Relaxed structures: ZnSiN2

In ZnSiN2, one Zn atom in 10 was replaced by Mg, Cu or Ga. All runs used one cell of 40 atoms, in which the atoms and the lattice relaxed.

ZnSiN2 (I-42d), relaxed in SOGGA11 (VASP):
{"group": "I-42d", "cell": {"a": 4.449, "c": 8.252}, "sites": [["N", "8d", 0.1911, 0.75, 0.625], ["Si", "4b", 0, 0, 0.5], ["Zn", "4a", 0, 0, 0]]}

Mg substituting for Zn in ZnSiN2 (I-42d), 1 in 10, relaxed in r2SCAN (our DFT code):
{"group": "I-4", "cell": {"a": 9.955, "c": 8.281}, "sites": [["Mg", "2d", 0, 0.5, 0.75], ["N", "8g", 0.0275, 0.8612, 0.8753], ["N", "8g", 0.0389, 0.3259, 0.6246], ["N", "8g", 0.0615, 0.373, 0.1243], ["N", "8g", 0.0717, 0.8388, 0.374], ["N", "8g", 0.2274, 0.2614, 0.875], ["Si", "2a", 0, 0, 0], ["Si", "2c", 0, 0.5, 0.25], ["Si", "8g", 0.0994, 0.701, 0.4998], ["Si", "8g", 0.0999, 0.1995, 0.7499], ["Zn", "2b", 0, 0, 0.5], ["Zn", "8g", 0.1004, 0.2002, 0.2493], ["Zn", "8g", 0.1007, 0.7002, 0.0003]]}

Mg substituting for Zn in ZnSiN2 (I-42d), 1 in 10, relaxed in PBEsol (our DFT code):
{"group": "I-4", "cell": {"a": 9.929, "c": 8.315}, "sites": [["Mg", "2d", 0, 0.5, 0.75], ["N", "8g", 0.0286, 0.8607, 0.8754], ["N", "8g", 0.0395, 0.3263, 0.6243], ["N", "8g", 0.061, 0.372, 0.1242], ["N", "8g", 0.0704, 0.8394, 0.3738], ["N", "8g", 0.2284, 0.2609, 0.8751], ["Si", "2a", 0, 0, 0], ["Si", "2c", 0, 0.5, 0.25], ["Si", "8g", 0.0994, 0.7012, 0.4997], ["Si", "8g", 0.0999, 0.1993, 0.75], ["Zn", "2b", 0, 0, 0.5], ["Zn", "8g", 0.1005, 0.2003, 0.2492], ["Zn", "8g", 0.1007, 0.7001, 0.0003]]}

Mg substituting for Zn in ZnSiN2 (I-42d), 1 in 10, relaxed in SOGGA11 (VASP):
{"group": "I-4", "cell": {"a": 9.976, "c": 8.23}, "sites": [["Mg", "2d", 0, 0.5, 0.75], ["N", "8g", 0.0264, 0.8617, 0.8754], ["N", "8g", 0.0385, 0.3248, 0.6245], ["N", "8g", 0.062, 0.3741, 0.1242], ["N", "8g", 0.0727, 0.8383, 0.3738], ["N", "8g", 0.2263, 0.2621, 0.8751], ["Si", "2a", 0, 0, 0], ["Si", "2c", 0, 0.5, 0.25], ["Si", "8g", 0.0993, 0.7011, 0.4998], ["Si", "8g", 0.0999, 0.1995, 0.75], ["Zn", "2b", 0, 0, 0.5], ["Zn", "8g", 0.1005, 0.2002, 0.2491], ["Zn", "8g", 0.1008, 0.7002, 0.0004]]}

Cu substituting for Zn in ZnSiN2 (I-42d), 1 in 10, spin-polarized, relaxed in r2SCAN (our DFT code):
{"group": "I-4", "cell": {"a": 9.948, "c": 8.254}, "sites": [["Cu", "2d", 0, 0.5, 0.75], ["N", "8g", 0.0277, 0.8617, 0.8752], ["N", "8g", 0.0381, 0.3261, 0.6292], ["N", "8g", 0.0613, 0.3731, 0.1239], ["N", "8g", 0.0716, 0.8381, 0.3754], ["N", "8g", 0.2286, 0.2596, 0.876], ["Si", "2a", 0, 0, 0], ["Si", "2c", 0, 0.5, 0.25], ["Si", "8g", 0.1003, 0.7, 0.5016], ["Si", "8g", 0.1008, 0.1984, 0.7513], ["Zn", "2b", 0, 0, 0.5], ["Zn", "8g", 0.0992, 0.698, 0.9966], ["Zn", "8g", 0.1001, 0.2007, 0.2494]]}

Cu substituting for Zn in ZnSiN2 (I-42d), 1 in 10, spin-polarized, relaxed in PBEsol (our DFT code):
{"group": "I-4", "cell": {"a": 9.916, "c": 8.289}, "sites": [["Cu", "2d", 0, 0.5, 0.75], ["N", "8g", 0.0288, 0.8611, 0.8751], ["N", "8g", 0.0387, 0.3271, 0.6294], ["N", "8g", 0.0608, 0.372, 0.124], ["N", "8g", 0.0705, 0.8386, 0.3756], ["N", "8g", 0.2298, 0.2589, 0.8761], ["Si", "2a", 0, 0, 0], ["Si", "2c", 0, 0.5, 0.25], ["Si", "8g", 0.1003, 0.6999, 0.5018], ["Si", "8g", 0.1009, 0.1983, 0.7514], ["Zn", "2b", 0, 0, 0.5], ["Zn", "8g", 0.099, 0.6978, 0.9962], ["Zn", "8g", 0.1001, 0.2008, 0.2494]]}

Cu substituting for Zn in ZnSiN2 (I-42d), 1 in 10, spin-polarized, relaxed in SOGGA11 (VASP):
{"group": "I-4", "cell": {"a": 9.967, "c": 8.209}, "sites": [["Cu", "2d", 0, 0.5, 0.75], ["N", "8g", 0.0267, 0.8622, 0.8752], ["N", "8g", 0.0376, 0.3248, 0.6291], ["N", "8g", 0.0619, 0.3741, 0.124], ["N", "8g", 0.0727, 0.8376, 0.3755], ["N", "8g", 0.2276, 0.26, 0.8761], ["Si", "2a", 0, 0, 0], ["Si", "2c", 0, 0.5, 0.25], ["Si", "8g", 0.1003, 0.7, 0.5017], ["Si", "8g", 0.1009, 0.1982, 0.7514], ["Zn", "2b", 0, 0, 0.5], ["Zn", "8g", 0.0992, 0.6978, 0.9965], ["Zn", "8g", 0.1001, 0.2007, 0.2493]]}

Ga substituting for Zn in ZnSiN2 (I-42d), 1 in 10, relaxed in r2SCAN (our DFT code):
{"group": "I-4", "cell": {"a": 9.951, "c": 8.341}, "sites": [["Ga", "2d", 0, 0.5, 0.75], ["N", "8g", 0.0274, 0.8617, 0.8747], ["N", "8g", 0.037, 0.331, 0.6275], ["N", "8g", 0.0613, 0.3727, 0.1255], ["N", "8g", 0.0744, 0.8391, 0.3762], ["N", "8g", 0.2268, 0.2614, 0.875], ["Si", "2a", 0, 0, 0], ["Si", "2c", 0, 0.5, 0.25], ["Si", "8g", 0.0997, 0.1996, 0.751], ["Si", "8g", 0.1017, 0.6998, 0.4986], ["Zn", "2b", 0, 0, 0.5], ["Zn", "8g", 0.0995, 0.1997, 0.2508], ["Zn", "8g", 0.0997, 0.7016, 0.0021]]}

Ga substituting for Zn in ZnSiN2 (I-42d), 1 in 10, relaxed in PBEsol (our DFT code):
{"group": "I-4", "cell": {"a": 9.922, "c": 8.358}, "sites": [["Ga", "2d", 0, 0.5, 0.75], ["N", "8g", 0.0286, 0.861, 0.8748], ["N", "8g", 0.0377, 0.3319, 0.6275], ["N", "8g", 0.0606, 0.3715, 0.1254], ["N", "8g", 0.073, 0.8396, 0.3761], ["N", "8g", 0.2282, 0.2607, 0.875], ["Si", "2a", 0, 0, 0], ["Si", "2c", 0, 0.5, 0.25], ["Si", "8g", 0.0998, 0.1995, 0.751], ["Si", "8g", 0.1017, 0.6998, 0.4987], ["Zn", "2b", 0, 0, 0.5], ["Zn", "8g", 0.0995, 0.1997, 0.2506], ["Zn", "8g", 0.0997, 0.7015, 0.0019]]}

Ga substituting for Zn in ZnSiN2 (I-42d), 1 in 10, relaxed in SOGGA11 (VASP):
{"group": "I-4", "cell": {"a": 9.955, "c": 8.234}, "sites": [["Ga", "2d", 0, 0.5, 0.75], ["N", "8g", 0.0266, 0.8619, 0.8746], ["N", "8g", 0.0364, 0.3316, 0.6288], ["N", "8g", 0.0612, 0.3731, 0.1251], ["N", "8g", 0.075, 0.8385, 0.377], ["N", "8g", 0.2267, 0.2616, 0.8744], ["Si", "2a", 0, 0, 0], ["Si", "2c", 0, 0.5, 0.25], ["Si", "8g", 0.0999, 0.1998, 0.7506], ["Si", "8g", 0.1017, 0.6993, 0.4994], ["Zn", "2b", 0, 0, 0.5], ["Zn", "8g", 0.0989, 0.1996, 0.2505], ["Zn", "8g", 0.0998, 0.7018, 0.0019]]}
